Relaxed structures from a DFT study of interstitial Si in BeO (P63mc)

They can include metastable forms and reference structures, such as a clean host or a free molecule. Learned potentials proposed many of the starting structures, and made any amorphous part.

A periodic cell (Be112O112Si, charge -3, net moment 1 μB), relaxed in r2SCAN:
225
Lattice="-1.3454 11.6517 -4.3705 -9.4179 6.991 4.3705 9.4179 -2.3303 8.741" pbc="T T T"
O -1.847 11.261 -2.944
O -4 13.231 -2.764
O -1.328 8.561 -2.741
O 0.313 10.85 -2.721
Be -1.124 10.146 -2.243
Be -2.725 12.276 -2.19
O -3.733 11.023 -1.828
O -1.355 10.1 -0.602
O 0.038 3.191 -0.545
O -1.336 5.453 -0.534
O -2.688 7.755 -0.51
O -0.004 7.784 -0.547
O 1.376 10.088 -0.519
Be -2.897 10.842 -0.496
O -5.355 12.403 -0.467
O -2.637 12.517 -0.485
O -6.704 14.747 -0.538
Be 0.074 1.653 0.047
Be -1.33 3.894 0.004
Be -2.678 6.21 0.014
Be 0.006 6.238 -0.005
Be -1.367 8.583 -0.009
Be 1.344 8.55 -0.008
Be -0.035 10.877 -0.017
Be -6.699 13.188 -0.03
Be -3.993 13.202 0.032
Be -8.043 15.524 -0.013
Be -4.054 8.449 0.107
O -4.105 9.982 0.096
Be -5.421 10.849 0.102
O 3.978 8.59 1.524
O 0.175 1.771 1.633
O -4.029 3.877 1.646
O -1.333 3.913 1.65
O 0.008 6.237 1.647
O -1.36 8.549 1.645
O 1.323 8.552 1.631
O -0.002 10.873 1.64
O 2.687 10.887 1.644
O -6.724 13.21 1.642
O -8.03 15.514 1.641
O -5.357 15.53 1.64
O 1.393 3.974 1.664
O -5.369 6.184 1.661
O -2.667 6.192 1.659
O 2.708 6.246 1.651
O -6.706 8.549 1.677
O -8.081 10.89 1.662
O -5.47 10.915 1.744
O -9.415 13.21 1.652
O -4.029 13.208 1.674
O -1.319 13.218 1.653
O -4.03 8.393 1.761
Be -4 10.085 1.777
O -2.646 10.898 1.802
Be 1.352 0.785 2.142
Be -2.674 3.076 2.171
Be 2.702 3.121 2.182
Be 0.045 3.179 2.197
Be -4.017 5.415 2.185
Be -1.331 5.437 2.183
Be 1.368 5.483 2.194
Be 4.052 5.451 2.181
Be -5.376 7.734 2.242
Be -2.678 7.741 2.227
Be -0.022 7.788 2.175
Be 2.684 7.791 2.164
Be -6.736 10.106 2.239
Be -1.374 10.115 2.196
Be 1.332 10.104 2.175
Be 4.034 10.096 2.174
Be -8.062 12.443 2.183
Be -5.386 12.431 2.202
Be -2.67 12.398 2.182
Be -0.007 12.418 2.179
Be -6.71 14.74 2.162
Be -4.019 14.748 2.172
Be -9.406 14.771 2.169
Be -7.924 17.062 2.208
O 1.353 0.765 3.823
O 4.043 0.767 3.843
O -2.676 3.106 3.835
O 2.675 3.076 3.841
O 5.384 3.087 3.849
O 3.979 5.332 3.846
O -6.621 5.419 3.823
O -3.993 5.428 3.832
O -1.332 5.437 3.835
O 1.34 5.449 3.844
O -8.017 7.784 3.837
O -0.064 7.766 3.828
O 2.509 7.768 3.796
O 1.308 10.104 3.824
O 3.974 10.163 3.81
O -5.388 12.443 3.835
O -2.674 12.449 3.842
O -0.001 12.427 3.834
O -8.06 12.465 3.835
O -6.731 14.76 3.803
O -4.026 14.774 3.813
O 0.021 3.147 3.852
O -5.373 7.752 3.875
O -2.683 7.755 3.866
Si 5.485 7.871 3.873
O -6.731 10.109 3.873
O -4.044 10.089 3.921
O -1.337 10.086 3.869
Be -2.717 10.865 4.331
Be -4.026 13.183 4.319
Be -5.402 15.557 4.303
Be 4.045 -0.778 4.377
Be 2.679 1.527 4.358
Be 5.382 1.542 4.375
Be 0.019 1.562 4.364
Be 4.005 3.815 4.378
Be -4.015 3.869 4.353
Be -1.333 3.881 4.36
Be 1.351 3.894 4.369
Be -7.923 6.218 4.392
Be -5.322 6.205 4.382
Be -2.669 6.212 4.37
Be -0.003 6.22 4.364
Be 2.685 6.228 4.374
Be -6.7 8.556 4.398
Be -4.033 8.573 4.368
Be -1.374 8.553 4.386
Be 1.233 8.556 4.373
Be 3.672 8.654 4.429
Be 7.188 8.756 4.383
Be -8.05 10.92 4.392
Be -5.349 10.866 4.364
Be -0.02 10.879 4.385
Be 2.651 10.921 4.411
Be -6.711 13.221 4.37
Be -1.347 13.205 4.363
Be 1.336 13.205 4.379
Be 5.318 5.929 4.503
Be 5.109 7.709 5.932
O -4.034 13.166 5.924
O -2.604 15.588 5.875
O 6.733 -0.773 6.003
O 2.688 1.54 6.016
O 5.387 1.548 6.023
O 4.019 3.839 6.037
O -1.334 3.885 6.015
O 1.354 3.883 6.019
O 6.736 3.873 6.034
O -5.272 6.206 6.025
O -2.658 6.213 6.014
O -0.003 6.213 6.015
O 2.659 6.196 6.037
O -4.024 8.541 6.047
O -1.382 8.544 6.038
O 1.209 8.544 6.027
O -6.667 8.566 6.033
O 3.637 8.597 5.976
O -5.378 10.889 6.038
O -2.692 10.882 6.034
O -0.039 10.887 6.032
O 2.561 10.951 5.983
O -1.346 13.213 6.009
O 1.329 13.229 6.021
O 5.326 6.067 6.118
Be -4.029 14.785 6.256
Be 0.016 3.094 6.537
Be -3.979 5.435 6.543
Be -1.331 5.44 6.537
Be -4.033 10.105 6.541
Be 1.346 10.121 6.54
Be -2.702 12.44 6.542
Be 2.688 12.398 6.541
Be -1.304 14.774 6.518
Be 4.034 0.776 6.558
Be 6.732 0.772 6.565
Be 2.682 3.081 6.558
Be 5.386 3.099 6.568
Be 8.08 3.11 6.561
Be 1.334 5.427 6.554
Be 3.986 5.387 6.622
Be 6.737 5.455 6.594
Be -5.357 7.766 6.557
Be -2.702 7.769 6.56
Be -0.06 7.771 6.568
Be 2.533 7.759 6.597
Be -1.362 10.109 6.553
Be -0.003 12.435 6.554
Be 4.464 9.736 6.724
O 8.184 -1.372 8.133
O -1.093 14.741 8.115
O 4.025 0.81 8.195
O 6.732 0.801 8.2
O 0.026 3.106 8.171
O 2.689 3.097 8.202
O 5.389 3.108 8.216
O 1.346 5.437 8.201
O -4.016 5.453 8.178
O -1.333 5.463 8.168
O 2.652 7.75 8.241
O -2.689 7.766 8.214
O -0.013 7.77 8.216
O -1.336 10.08 8.215
O 1.351 10.089 8.21
O -2.681 12.37 8.214
O 0.02 12.41 8.204
O 4.003 5.395 8.252
Be 6.754 -0.79 8.733
Be 5.387 1.546 8.745
Be -1.301 3.909 8.667
Be 1.357 3.887 8.73
Be -2.68 6.214 8.733
Be 0.013 6.221 8.738
Be -2.669 10.841 8.749
Be 0.014 10.873 8.737
Be -1.335 13.241 8.72
Be 4.031 3.856 8.765
Be 2.688 6.209 8.777
Be -1.346 8.54 8.751
Be 1.335 8.551 8.76
O 1.39 3.91 10.357
O 0.038 6.244 10.367
O -1.347 8.548 10.395
Be 2.708 3.102 10.928
Be 1.367 5.448 10.937
Be -1.311 5.457 10.902
Be 0.009 7.785 10.937

A periodic cell (Be112O112Si, charge -1, net moment 1 μB), relaxed in r2SCAN:
225
Lattice="-1.3454 11.6517 -4.3705 -9.4179 6.991 4.3705 9.4179 -2.3303 8.741" pbc="T T T"
O -1.33 8.552 -2.733
O -2.675 10.872 -2.723
O 0.006 10.869 -2.725
O -4.022 13.216 -2.719
Be -1.337 10.098 -2.188
Be -2.689 12.416 -2.192
O -0.03 3.088 -0.609
O -1.379 5.428 -0.607
O 0.002 7.798 -0.592
O -2.682 7.765 -0.537
O -4.037 10.084 -0.533
O -1.348 10.09 -0.535
O 1.349 10.089 -0.534
O -5.377 12.433 -0.535
O -2.713 12.383 -0.542
O -6.714 14.758 -0.54
Be -0.07 6.25 -0.136
Be 0.005 1.551 -0.02
Be -1.344 3.891 -0.033
Be -2.701 6.212 -0.015
Be -4.037 8.536 0.001
Be -1.341 8.543 0.001
Be 1.351 8.536 -0.009
Be -5.376 10.873 -0.009
Be -2.7 10.85 0.002
Be 0.003 10.852 0.003
Be 2.696 10.86 0.003
Be -1.376 13.126 -0.007
Be -6.719 13.21 -0.009
Be -4.029 13.208 -0.007
Be -8.053 15.542 -0.015
O 1.305 3.735 1.428
O -0.149 6.252 1.433
O 2.786 6.269 1.508
O -0.01 1.518 1.628
O -4.033 3.883 1.648
O -1.346 3.885 1.627
O -2.732 6.218 1.63
O -6.729 8.537 1.622
O -4.044 8.543 1.649
O 1.347 8.521 1.649
O 4.069 8.564 1.637
O -8.064 10.882 1.646
O -5.372 10.874 1.63
O -9.414 13.21 1.634
O -6.721 13.209 1.638
O -4.029 13.205 1.639
O -8.06 15.544 1.627
O -5.374 15.539 1.637
Be 1.189 5.345 1.652
O -5.385 6.216 1.656
O -1.35 8.542 1.652
O 0.004 10.848 1.653
O 2.702 10.848 1.656
O -2.697 10.856 1.65
O -1.362 13.144 1.655
Be -6.71 10.085 2.143
Be 1.347 0.77 2.178
Be -2.678 3.116 2.186
Be -0.002 3.075 2.15
Be 2.645 3.138 2.183
Be -4.051 5.438 2.18
Be -1.376 5.451 2.153
Be 4.057 5.458 2.183
Be 0.006 7.71 2.186
Be -5.39 7.768 2.176
Be -2.699 7.768 2.18
Be 2.72 7.773 2.186
Be -4.039 10.091 2.182
Be -1.345 10.084 2.186
Be 1.348 10.072 2.192
Be 4.057 10.101 2.187
Be -8.067 12.433 2.159
Be -5.368 12.424 2.159
Be -2.698 12.404 2.185
Be 0.007 12.401 2.19
Be -9.406 14.778 2.151
Be -6.717 14.771 2.16
Be -4.025 14.763 2.177
Be -8.072 17.09 2.183
Si 1.627 5.598 3.505
O 1.346 0.739 3.837
O 4.047 0.755 3.834
O -0.042 2.972 3.803
O -2.685 3.107 3.834
O 5.383 3.104 3.833
O -6.732 5.44 3.827
O -4.082 5.438 3.829
O -1.482 5.466 3.804
O 4.286 5.465 3.845
O -8.066 7.773 3.821
O -5.39 7.769 3.831
O -2.72 7.785 3.838
O 5.443 7.8 3.842
O 2.842 7.967 3.849
O -6.7 10.081 3.774
O -4.04 10.103 3.834
O -1.357 10.118 3.836
O 1.346 10.101 3.84
O 4.087 10.168 3.837
O -8.076 12.429 3.811
O -5.36 12.42 3.792
O -2.69 12.423 3.834
O 0.006 12.425 3.842
O -6.721 14.781 3.793
O -4.039 14.754 3.828
O 2.68 3.045 3.868
O -0.056 7.788 3.87
Be -8.077 10.797 4.228
Be -6.677 13.233 4.296
Be 2.709 1.504 4.381
Be 5.38 1.556 4.365
Be -4.025 3.886 4.361
Be -1.31 3.902 4.374
Be 4.03 3.916 4.375
Be -8.062 6.223 4.363
Be -5.403 6.218 4.365
Be -2.773 6.226 4.363
Be 5.522 6.24 4.384
Be -6.725 8.547 4.363
Be 1.374 8.523 4.378
Be -4.054 8.556 4.37
Be -1.377 8.584 4.381
Be 6.766 8.563 4.365
Be 4.132 8.65 4.387
Be -5.387 10.88 4.358
Be -2.701 10.884 4.374
Be 0.004 10.871 4.369
Be 2.703 10.873 4.37
Be -4.028 13.207 4.364
Be -1.343 13.193 4.384
Be 1.358 13.19 4.388
Be -5.373 15.54 4.364
Be -2.7 15.528 4.389
Be 3.074 6.433 4.473
Be 1.255 3.602 4.565
Be -0.286 6.275 4.565
O 0.678 5.051 4.761
O 6.735 -0.764 6.023
O 2.725 1.478 6.034
O 5.384 1.548 6.018
O -1.332 3.889 6.042
O 4.041 3.875 6.032
O 6.723 3.893 6.004
O -5.397 6.217 6.017
O -2.749 6.226 6.023
O 5.419 6.225 6.038
O -6.73 8.541 6.018
O -4.057 8.558 6.019
O -1.39 8.611 6.032
O 1.346 8.556 6.035
O 4.071 8.569 6.042
O -5.401 10.886 6.016
O -2.707 10.896 6.024
O 0.003 10.882 6.022
O 2.702 10.876 6.022
O -4.001 13.222 6.007
O -1.325 13.204 6.025
O 1.356 13.197 6.032
O -2.677 15.541 6.029
O 2.758 6.251 6.074
O 1.396 3.62 6.204
O -0.2 6.388 6.203
Be 1.275 5.391 6.325
Be 6.728 0.783 6.549
Be 5.384 3.107 6.546
Be 8.058 3.105 6.513
Be 1.354 10.104 6.55
Be -1.329 14.764 6.546
Be 4.055 0.741 6.562
Be -0.011 3.037 6.623
Be 2.749 3.019 6.625
Be -4.058 5.441 6.555
Be 4.053 5.428 6.58
Be 6.745 5.441 6.556
Be -1.409 5.46 6.622
Be -5.393 7.773 6.553
Be -2.711 7.785 6.555
Be 2.696 7.784 6.58
Be 5.399 7.77 6.563
Be -0.043 7.86 6.62
Be -4.058 10.11 6.557
Be -1.364 10.132 6.557
Be 4.052 10.11 6.562
Be -2.675 12.444 6.553
Be 0.013 12.428 6.556
Be 2.702 12.427 6.554
Be -4.016 14.769 6.556
O 8.088 -1.543 8.196
O 4.048 0.768 8.213
O 6.734 0.794 8.198
O -0.024 3.083 8.25
O 5.383 3.103 8.199
O -4.039 5.438 8.204
O -1.377 5.425 8.247
O 1.333 5.425 8.171
O 4.048 5.423 8.218
O -2.692 7.771 8.203
O 2.692 7.78 8.217
O -1.343 10.114 8.205
O 1.354 10.11 8.202
O -2.603 12.438 8.2
O 0.031 12.433 8.202
O -1.318 14.769 8.2
O 2.729 3.076 8.259
O 0 7.817 8.253
Be 6.758 -0.741 8.739
Be 5.387 1.555 8.738
Be 1.35 3.887 8.708
Be 0.009 6.21 8.698
Be 2.67 6.196 8.696
Be -1.355 8.559 8.739
Be 1.352 8.559 8.746
Be -2.689 10.887 8.729
Be 0.008 10.882 8.728
Be -1.298 13.216 8.732
Be 4.046 3.876 8.755
Be -2.699 6.22 8.752
O 1.353 3.885 10.381
O 0.007 6.211 10.365
O -1.357 8.55 10.369
Be 2.69 3.11 10.915
Be -1.333 5.444 10.913
Be 1.349 5.438 10.902
Be -0.013 7.759 10.875

A periodic cell (Be112O112Si, charge +1, net moment 1 μB), relaxed in r2SCAN:
225
Lattice="-1.3454 11.6517 -4.3705 -9.4179 6.991 4.3705 9.4179 -2.3303 8.741" pbc="T T T"
O -1.361 8.55 -2.718
O -2.712 10.88 -2.715
O -0.01 10.876 -2.726
O -4.034 13.199 -2.701
Be -1.353 10.097 -2.193
Be -2.659 12.429 -2.172
O -1.358 10.093 -0.551
O 1.337 10.102 -0.558
O -0.005 3.104 -0.52
O -1.353 5.433 -0.516
O -2.694 7.757 -0.529
O -0.012 7.77 -0.53
O -4.028 10.073 -0.515
O -2.661 12.428 -0.523
O -6.728 14.822 -0.45
O -5.243 12.377 -0.334
Be -0.023 10.888 -0.055
Be 0.012 1.555 0.002
Be -1.339 3.89 0.01
Be -2.693 6.208 0.01
Be -0.003 6.215 0.001
Be -4.03 8.523 0.018
Be -1.351 8.543 -0.001
Be 1.343 8.533 -0.047
Be -2.684 10.872 0.012
Be -6.729 13.196 -0.036
Be -8.081 15.549 0.031
Be -9.425 17.867 -0.002
Be -5.344 10.835 0.098
Be -3.961 13.219 0.1
O 0.001 1.556 1.649
O 2.689 6.202 1.632
O 1.342 8.535 1.594
O 4.039 8.534 1.594
O -0.041 10.899 1.573
O 2.691 10.881 1.562
O -1.345 13.212 1.65
O -4.05 3.852 1.655
O -1.35 3.883 1.66
O 1.341 3.885 1.652
O -5.381 6.197 1.656
O -2.694 6.206 1.658
O -0.002 6.217 1.654
O -6.723 8.522 1.677
O -4.033 8.532 1.664
O -1.346 8.547 1.651
O -8.075 10.847 1.71
O -5.379 10.845 1.711
O -2.7 10.875 1.659
O -9.454 13.22 1.712
O -6.729 13.196 1.662
O -4.004 13.219 1.711
O -8.09 15.538 1.668
O -5.367 15.539 1.668
Be 1.295 10.107 1.985
Be 4.088 10.106 1.982
Be 2.69 7.751 2.113
Be 1.349 0.781 2.168
Be -2.685 3.12 2.203
Be 0.002 3.11 2.187
Be 2.689 3.111 2.175
Be -4.039 5.426 2.194
Be -1.343 5.44 2.189
Be 1.343 5.435 2.178
Be 4.035 5.435 2.178
Be -5.375 7.751 2.199
Be -2.688 7.761 2.191
Be 0 7.769 2.167
Be -6.726 10.078 2.227
Be -4.031 10.084 2.213
Be -1.357 10.102 2.168
Be -8.076 12.429 2.196
Be -5.38 12.429 2.196
Be -2.679 12.428 2.211
Be -0.009 12.437 2.152
Be -6.728 14.749 2.169
Be -9.435 14.769 2.205
Be -4.022 14.769 2.202
Be -8.079 17.09 2.17
O 1.223 10.147 3.595
O 4.162 10.144 3.59
O 1.346 0.787 3.806
O 4.039 0.788 3.807
O 0.003 3.111 3.835
O 2.688 3.116 3.823
O 5.372 3.116 3.826
O -6.737 5.441 3.84
O -4.024 5.442 3.839
O -1.333 5.446 3.839
O 1.347 5.437 3.835
O 4.033 5.437 3.836
O 2.69 7.729 3.766
O -8.072 7.766 3.841
O -5.375 7.764 3.842
O -2.675 7.772 3.839
O 0.027 7.791 3.837
O 5.354 7.789 3.839
O -1.358 10.107 3.833
O -8.078 12.426 3.844
O -5.378 12.427 3.844
O -0.01 12.437 3.826
O -6.727 14.752 3.817
O -4.026 14.761 3.838
O -2.684 3.102 3.853
O -6.727 10.09 3.859
O -4.033 10.094 3.852
O -2.686 12.427 3.853
Be 4.038 -0.77 4.294
Be 2.683 1.565 4.327
Be 5.392 1.564 4.329
Be 1.39 8.576 4.27
Be 3.99 8.576 4.271
Si 2.695 10.784 4.277
Be -0.056 10.906 4.349
Be -5.379 15.524 4.324
Be 0.017 1.56 4.368
Be -4.029 3.898 4.402
Be -1.336 3.892 4.373
Be 1.345 3.884 4.365
Be 4.031 3.882 4.362
Be -5.379 6.211 4.366
Be -2.681 6.219 4.366
Be 0.012 6.224 4.365
Be 2.69 6.195 4.35
Be 5.367 6.224 4.37
Be -6.723 8.539 4.374
Be -4.03 8.542 4.371
Be -1.335 8.553 4.365
Be 6.716 8.551 4.368
Be -8.074 10.875 4.376
Be -5.382 10.874 4.375
Be -2.702 10.878 4.378
Be -6.728 13.196 4.356
Be -4.036 13.206 4.371
Be -1.354 13.214 4.376
Be 1.328 13.205 4.364
Be 2.69 9.467 5.782
O 2.673 1.564 5.97
O 5.402 1.563 5.971
O -1.335 3.892 6.02
O 1.345 3.883 6.021
O 4.035 3.876 6.02
O 6.714 3.888 6.028
O -5.382 6.213 6.013
O -2.68 6.22 6.014
O 0.016 6.229 6.021
O 2.692 6.195 6.032
O 5.367 6.223 6.029
O -6.724 8.545 6.015
O -4.03 8.548 6.014
O -1.327 8.553 6.022
O -5.382 10.876 6.02
O -2.696 10.878 6.026
O -0.005 10.87 6.041
O -4.037 13.208 6.026
O -1.344 13.205 6.029
O 1.358 13.172 6.024
O -2.692 15.539 6.022
O 1.391 8.573 6.101
O 3.99 8.572 6.104
Be 4.036 0.811 6.403
Be 6.738 0.783 6.524
Be 2.687 3.103 6.546
Be 5.381 3.102 6.55
Be -4.03 5.439 6.538
Be -1.338 5.437 6.544
Be -5.379 7.771 6.533
Be -2.688 7.772 6.538
Be -4.037 14.759 6.538
Be 0 3.107 6.556
Be 8.056 3.108 6.584
Be 1.337 5.414 6.564
Be 4.045 5.41 6.567
Be 6.723 5.435 6.562
Be 5.403 7.747 6.588
Be -0.023 7.751 6.582
Be -4.044 10.103 6.551
Be -1.38 10.101 6.571
Be -2.697 12.433 6.561
Be -0.009 12.442 6.574
Be 2.69 12.391 6.625
Be -1.349 14.759 6.561
Be 2.691 7.616 6.702
O 2.688 10.718 6.77
Be 1.159 10.155 6.854
Be 4.22 10.155 6.854
O 4.035 0.809 8.026
O 8.085 -1.546 8.204
O 6.736 0.783 8.196
O 0 3.106 8.209
O 2.688 3.093 8.206
O 5.38 3.092 8.209
O -4.025 5.441 8.181
O -1.331 5.43 8.188
O 1.35 5.428 8.215
O 4.036 5.422 8.218
O -0.01 7.747 8.221
O -2.683 7.779 8.177
O -1.381 10.105 8.22
O -2.706 12.44 8.212
O -0.011 12.425 8.225
O -1.36 14.763 8.21
O 2.691 7.75 8.279
O 1.202 10.048 8.408
Be 6.783 -0.747 8.719
Be 5.398 1.553 8.737
Be -1.343 3.884 8.739
Be 1.344 3.873 8.747
Be 4.036 3.867 8.748
Be -2.664 6.227 8.686
Be -0.001 6.197 8.75
Be -1.354 8.549 8.748
Be -2.717 10.884 8.746
Be -1.359 13.212 8.746
Be 2.693 6.177 8.791
Be 1.307 8.505 8.837
Be -0.078 10.89 8.842
O -2.647 6.237 10.313
O 1.347 3.869 10.396
O 0.008 6.207 10.397
O -1.339 8.551 10.395
Be 2.694 3.094 10.935
Be -1.334 5.44 10.91
Be 1.347 5.423 10.938
Be -0.005 7.759 10.951

A periodic cell (Be112O112Si, charge +3, net moment 1 μB), relaxed in r2SCAN:
225
Lattice="-1.3454 11.6517 -4.3705 -9.4179 6.991 4.3705 9.4179 -2.3303 8.741" pbc="T T T"
O -1.353 8.545 -2.716
O -2.703 10.878 -2.719
O -0.002 10.876 -2.717
O -3.999 13.22 -2.726
Be -1.336 10.093 -2.187
Be -2.628 12.426 -2.171
O 0.005 3.108 -0.527
O -1.347 5.442 -0.528
O -2.698 7.765 -0.533
O -0.007 7.771 -0.534
O -4.045 10.096 -0.532
O -1.359 10.099 -0.544
O 1.34 10.101 -0.533
O -5.367 12.434 -0.493
O -2.692 12.431 -0.532
O -6.728 14.762 -0.521
Be 0.035 1.559 0.002
Be -1.314 3.906 0.007
Be -2.684 6.221 0.008
Be 0.001 6.217 -0.002
Be -4.035 8.53 0.019
Be -1.353 8.546 -0.005
Be 1.339 8.535 -0.034
Be -2.688 10.877 0.01
Be -0.023 10.887 -0.036
Be -6.728 13.225 0.047
Be -8.086 15.548 0.025
Be -5.366 10.858 0.057
Be -4 13.229 0.054
O 0 6.215 1.65
O 2.689 6.211 1.644
O -1.352 8.547 1.648
O 1.338 8.541 1.635
O 4.043 8.541 1.635
O -0.029 10.887 1.615
O 2.691 10.869 1.642
O 0.013 1.558 1.651
O -4.036 3.877 1.659
O -1.34 3.891 1.655
O 1.346 3.886 1.654
O -5.381 6.208 1.661
O -2.691 6.214 1.656
O -6.725 8.535 1.675
O -4.039 8.544 1.658
O -8.075 10.874 1.667
O -5.383 10.873 1.667
O -2.703 10.877 1.651
O -9.427 13.209 1.67
O -6.729 13.206 1.661
O -4.032 13.208 1.668
O -1.35 13.206 1.652
O -8.076 15.536 1.659
O -5.379 15.536 1.658
Be 1.29 10.099 2.01
Be 4.09 10.099 2.01
Be 2.69 7.747 2.116
Be 1.36 0.781 2.18
Be -2.659 3.144 2.211
Be 0.013 3.113 2.191
Be 2.69 3.109 2.186
Be -1.341 5.444 2.19
Be 1.343 5.431 2.179
Be 4.035 5.43 2.179
Be -4.029 5.464 2.202
Be -5.377 7.766 2.205
Be -2.696 7.77 2.188
Be -0.025 7.755 2.151
Be -6.728 10.094 2.211
Be -4.04 10.094 2.2
Be -1.372 10.097 2.167
Be -8.077 12.43 2.204
Be -5.381 12.429 2.204
Be -2.693 12.427 2.195
Be -0.019 12.437 2.165
Be -9.424 14.764 2.194
Be -6.728 14.763 2.19
Be -4.032 14.763 2.193
Be -8.074 17.092 2.179
O 1.24 10.143 3.727
O 4.141 10.143 3.727
O 1.343 0.783 3.829
O 4.038 0.778 3.839
O -2.688 3.108 3.843
O 0 3.108 3.839
O 2.69 3.106 3.841
O 5.38 3.106 3.84
O -6.727 5.435 3.843
O -4.033 5.435 3.842
O -1.344 5.439 3.84
O 1.344 5.435 3.84
O 4.036 5.434 3.841
O 2.69 7.748 3.806
O -8.064 7.765 3.843
O -5.378 7.763 3.845
O -2.692 7.768 3.839
O -0.011 7.766 3.827
O 5.391 7.765 3.828
O -6.728 10.096 3.846
O -4.046 10.096 3.842
O -1.374 10.1 3.83
O -8.075 12.431 3.84
O -5.384 12.428 3.841
O -2.697 12.428 3.842
O -0.018 12.439 3.84
O -6.729 14.758 3.834
O -4.034 14.761 3.837
Be 1.306 8.484 4.232
Be 4.074 8.483 4.235
Be 4.037 -0.774 4.312
Si 2.691 10.759 4.285
Be -5.378 15.526 4.337
Be 0.005 1.56 4.372
Be 2.684 1.557 4.35
Be 5.389 1.558 4.351
Be -4.023 3.897 4.394
Be -1.336 3.889 4.377
Be 1.344 3.873 4.369
Be 4.035 3.872 4.369
Be -8.069 6.217 4.377
Be -5.38 6.217 4.379
Be -2.689 6.216 4.374
Be -0.005 6.194 4.367
Be 2.69 6.165 4.357
Be 5.385 6.193 4.37
Be -6.719 8.544 4.377
Be -4.042 8.543 4.375
Be -1.371 8.545 4.366
Be 6.75 8.546 4.368
Be -8.066 10.877 4.377
Be -5.389 10.873 4.377
Be -2.727 10.878 4.372
Be -0.132 10.927 4.363
Be -6.728 13.197 4.363
Be -4.043 13.204 4.368
Be -1.379 13.224 4.376
Be 1.273 13.243 4.398
Be 2.689 9.258 5.71
O 2.69 1.545 6.024
O 5.382 1.545 6.023
O -1.342 3.885 6.023
O 1.344 3.87 6.026
O 4.039 3.867 6.028
O 6.721 3.879 6.028
O -5.381 6.214 6.027
O -2.687 6.217 6.024
O 0.01 6.219 6.023
O 2.692 6.172 6.03
O 5.372 6.217 6.027
O -6.722 8.547 6.025
O -4.036 8.547 6.024
O -1.335 8.548 6.022
O -5.386 10.876 6.026
O -2.707 10.877 6.024
O -0.04 10.89 6.016
O -4.039 13.205 6.021
O -1.354 13.213 6.027
O 1.344 13.198 6.03
O -2.689 15.541 6.018
O 1.38 8.572 6.057
O 3.998 8.571 6.056
O 2.691 10.869 6.052
Be 4.036 0.793 6.442
Be 6.744 0.785 6.538
Be -4.035 5.44 6.548
Be -5.382 7.772 6.548
Be -4.014 14.745 6.522
Be -0.007 3.101 6.558
Be 2.688 3.102 6.556
Be 5.385 3.103 6.556
Be 8.068 3.109 6.568
Be -1.352 5.428 6.553
Be 1.325 5.393 6.568
Be 4.057 5.392 6.571
Be 6.734 5.426 6.562
Be -0.068 7.722 6.588
Be 5.449 7.721 6.591
Be -2.705 7.767 6.55
Be -4.053 10.098 6.558
Be -1.411 10.095 6.57
Be -2.703 12.429 6.561
Be -0.033 12.465 6.581
Be 2.691 12.55 6.63
Be -1.348 14.766 6.562
Be 2.691 7.537 6.733
Be 1.105 10.138 6.724
Be 4.274 10.139 6.724
O 8.098 -1.551 8.202
O 4.036 0.706 8.224
O 6.743 0.788 8.209
O -0.002 3.109 8.21
O 2.694 3.088 8.215
O 5.379 3.089 8.215
O -4.03 5.441 8.207
O -1.335 5.44 8.198
O 1.35 5.429 8.214
O 4.036 5.423 8.218
O -2.684 7.777 8.198
O 0.006 7.77 8.208
O -1.348 10.103 8.211
O 1.327 10.105 8.249
O -2.695 12.428 8.212
O -0.006 12.43 8.214
O -1.346 14.759 8.212
O 2.691 7.742 8.263
Be 6.856 -0.724 8.734
Be -1.345 3.888 8.734
Be -2.668 6.226 8.705
Be -2.702 10.876 8.749
Be 5.454 1.593 8.77
Be 1.336 3.88 8.751
Be 4.039 3.874 8.758
Be 0.004 6.204 8.752
Be 2.693 6.163 8.802
Be 1.329 8.529 8.797
Be -1.351 8.551 8.75
Be -0.04 10.9 8.797
Be -1.356 13.211 8.75
O 1.345 3.881 10.398
O -2.663 6.227 10.357
O 0.01 6.217 10.393
O -1.342 8.549 10.393
Be 2.685 3.133 10.945
Be -1.321 5.438 10.909
Be 1.348 5.435 10.942
Be 0.001 7.768 10.94
